Relaxed structures: Sc4Ir2In

In Sc4Ir2In, a fraction x of the In atoms was replaced by Zn. Every composition used one cell of 14 atoms with 2 of these sites, and the atoms and the lattice relaxed.

Sc4Ir2In (C2/m), relaxed in r2SCAN (VASP):
{"group": "C2/m", "cell": {"a": 8.093, "b": 4.67, "c": 7.893, "beta": 109.99}, "sites": [["In", "2a", 0, 0, 0], ["Ir", "4i", 0.2468, 0.5, 0.2405], ["Sc", "4i", 0.1129, 0.5, 0.8386], ["Sc", "4i", 0.133, 0, 0.3988]]}

Sc4Ir2In (C2/m), relaxed in PBEsol (Quantum ESPRESSO):
{"group": "C2/m", "cell": {"a": 8.011, "b": 4.626, "c": 7.81, "beta": 110.0}, "sites": [["In", "2a", 0, 0, 0], ["Ir", "4i", 0.2465, 0.5, 0.2392], ["Sc", "4i", 0.1128, 0.5, 0.8382], ["Sc", "4i", 0.133, 0, 0.3987]]}

Sc8Ir4ZnIn (C2/m), relaxed in PBEsol (Quantum ESPRESSO):
{"group": "C2/m", "cell": {"a": 14.814, "b": 4.58, "c": 7.959, "beta": 100.31}, "sites": [["In", "2d", 0, 0.5, 0.5], ["Ir", "4i", 0.1183, 0, 0.3738], ["Ir", "4i", 0.1208, 0.5, 0.8738], ["Sc", "4i", 0.0741, 0.5, 0.1851], ["Sc", "4i", 0.078, 0, 0.7002], ["Sc", "4i", 0.1954, 0, 0.0679], ["Sc", "4i", 0.1986, 0.5, 0.5641], ["Zn", "2a", 0, 0, 0]]}

Sc4Ir2Zn (C2/m), relaxed in r2SCAN (VASP):
{"group": "C2/m", "cell": {"a": 7.941, "b": 4.595, "c": 7.78, "beta": 109.9}, "sites": [["Ir", "4i", 0.2472, 0.5, 0.2407], ["Sc", "4i", 0.1187, 0.5, 0.8571], ["Sc", "4i", 0.1297, 0, 0.3887], ["Zn", "2a", 0, 0, 0]]}

Sc4Ir2Zn (C2/m), relaxed in PBEsol (Quantum ESPRESSO):
{"group": "C2/m", "cell": {"a": 7.856, "b": 4.545, "c": 7.716, "beta": 109.87}, "sites": [["Ir", "4i", 0.2469, 0.5, 0.2397], ["Sc", "4i", 0.1186, 0.5, 0.8567], ["Sc", "4i", 0.1296, 0, 0.3886], ["Zn", "2a", 0, 0, 0]]}
